Relaxed structures: Fe3Co2Pt3Ni4

One point defect at a time was put into Fe3Co2Pt3Ni4: Co vacancy (next to 4 Fe, 2 Ni and 6 Pt); Fe-on-Co antisite (next to 4 Fe, 5 Ni and 3 Pt); Ni vacancy (next to 2 Co, 4 Fe and 6 Ni). The perfect cell has 24 atoms. Its lattice was held, and the atoms relaxed.

Fe3Co2Pt3Ni4 (Pm), spin-polarized, relaxed in PBEsol:
{"group": "Pm", "cell": {"a": 5.163, "b": 3.6, "c": 8.137, "beta": 108.31}, "sites": [["Co", "1b", 0.1577, 0.5, 0.823], ["Co", "1b", 0.8353, 0.5, 0.1686], ["Fe", "1a", 0.329, 0, 0.6681], ["Fe", "1a", 0.6741, 0, 0.3445], ["Fe", "1a", 0.995, 0, 0.9856], ["Ni", "1a", 0.832, 0, 0.6663], ["Ni", "1b", 0.5083, 0.5, 0.5101], ["Ni", "1b", 0.6751, 0.5, 0.8246], ["Ni", "1b", 0.9899, 0.5, 0.5088], ["Pt", "1a", 0.1595, 0, 0.3446], ["Pt", "1a", 0.5108, 0, 0.9898], ["Pt", "1b", 0.3332, 0.5, 0.166]]}

A neutral Co vacancy (next to 4 Fe, 2 Ni and 6 Pt) in Fe3Co2Pt3Ni4 (Pm), 24-atom cell, spin-polarized, relaxed in PBEsol:
23
Lattice="-5.1626 3.6003 0.0083 -5.1626 -3.6003 0.0083 2.5688 0 7.7213" pbc="T T T"
Pt -6.449 -1.8 1.283
Pt -6.461 1.8 1.312
Co -3.874 1.8 1.31
Pt -5.057 -0.04 2.646
Pt 0.106 0.04 2.638
Fe -7.735 -0.006 2.681
Fe -2.573 0.006 2.673
Ni -1.297 -1.8 3.906
Ni -3.795 1.8 3.934
Ni -1.286 1.8 3.93
Ni -3.791 -1.8 3.966
Ni -7.749 -0.007 5.16
Fe -5.148 0.006 5.171
Ni -2.586 0.007 5.152
Fe 0.015 -0.006 5.163
Ni -1.379 -1.8 6.327
Co -3.892 -1.8 6.4
Co -3.885 1.8 6.383
Ni -1.37 1.8 6.374
Fe -2.627 0.007 7.608
Fe -2.627 3.593 7.608
Pt -5.3 0.04 7.683
Pt -0.137 -0.04 7.674

A neutral Fe-on-Co antisite (next to 4 Fe, 5 Ni and 3 Pt) in Fe3Co2Pt3Ni4 (Pm), 24-atom cell, spin-polarized, relaxed in PBEsol:
24
Lattice="-5.1626 3.6003 0.0083 -5.1626 -3.6003 0.0083 2.5688 0 7.7213" pbc="T T T"
Pt -6.449 -1.8 1.291
Co -3.885 -1.8 1.3
Pt -6.458 1.8 1.299
Co -3.874 1.8 1.302
Fe -7.756 -0.005 2.676
Pt -5.098 0.002 2.669
Fe -2.593 0.005 2.667
Pt 0.064 -0.002 2.661
Ni -3.818 -1.8 3.936
Ni -1.329 -1.8 3.944
Ni -3.8 1.8 3.936
Ni -1.306 1.8 3.945
Ni -7.751 -0.01 5.163
Fe -5.168 0.026 5.161
Ni -2.588 0.01 5.155
Fe -0.006 -0.026 5.153
Fe -3.854 -1.8 6.353
Ni -1.37 -1.8 6.384
Co -3.859 1.8 6.364
Ni -1.365 1.8 6.369
Fe -7.753 -0.019 7.641
Fe -2.591 0.019 7.633
Pt -0.084 -0.003 7.643
Pt -5.246 0.003 7.651

A neutral Ni vacancy (next to 2 Co, 4 Fe and 6 Ni) in Fe3Co2Pt3Ni4 (Pm), 24-atom cell, spin-polarized, relaxed in PBEsol:
23
Lattice="-5.1626 3.6003 0.0083 -5.1626 -3.6003 0.0083 2.5688 0 7.7213" pbc="T T T"
Pt -6.453 -1.803 1.292
Co -3.877 -1.79 1.314
Pt -6.453 1.803 1.292
Co -3.877 1.79 1.314
Fe -7.746 0 2.737
Pt -5.119 0 2.683
Fe -2.599 0 2.663
Pt 0.084 0 2.659
Ni -3.807 -1.792 3.951
Ni -1.315 -1.793 3.952
Ni -3.807 1.792 3.951
Ni -1.315 1.793 3.952
Fe -5.195 0 5.175
Ni -2.578 0 5.151
Fe 0.071 0 5.154
Co -3.864 -1.787 6.353
Ni -1.373 -1.793 6.366
Co -3.864 1.787 6.353
Ni -1.373 1.793 6.366
Fe -7.778 0 7.539
Fe -2.601 0 7.632
Pt -0.082 0 7.634
Pt -5.273 0 7.656
